Relaxed structures: NaNbO3

The crystal structure of NaNbO3 was changed from Pm-3m to Pnma, P4/mbm or Pna21. The composition was held, and the atoms and the lattice relaxed within each structure's symmetry.

NaNbO3 (Pnma), unstable to distortion according to a learned potential, relaxed in LDA (VASP):
{"group": "Pnma", "cell": {"a": 5.473, "b": 7.685, "c": 5.385}, "sites": [["Na", "4c", 0.0318, 0.25, 0.0062], ["Nb", "4b", 0, 0, 0.5], ["O", "4c", 0.0175, 0.75, 0.423], ["O", "8d", 0.2093, 0.5397, 0.792]]}

NaNbO3 (P4/mbm), unstable to distortion according to a learned potential, relaxed in LDA (VASP):
{"group": "P4/mbm", "cell": {"a": 5.41, "c": 3.93}, "sites": [["Na", "2c", 0, 0.5, 0.5], ["Nb", "2a", 0, 0, 0], ["O", "2b", 0, 0, 0.5], ["O", "4g", 0.1909, 0.3091, 0]]}

NaNbO3 (Pna21), relaxed in LDA (VASP):
{"group": "Pna2_1", "cell": {"a": 5.466, "b": 5.38, "c": 7.728}, "sites": [["Na", "4a", 0.0306, 0.0067, 0.2571], ["Nb", "4a", 0.0025, 0.4977, 0.0067], ["O", "4a", 0.0172, 0.4234, 0.7672], ["O", "4a", 0.204, 0.7941, 0.9802], ["O", "4a", 0.2159, 0.7886, 0.5589]]}
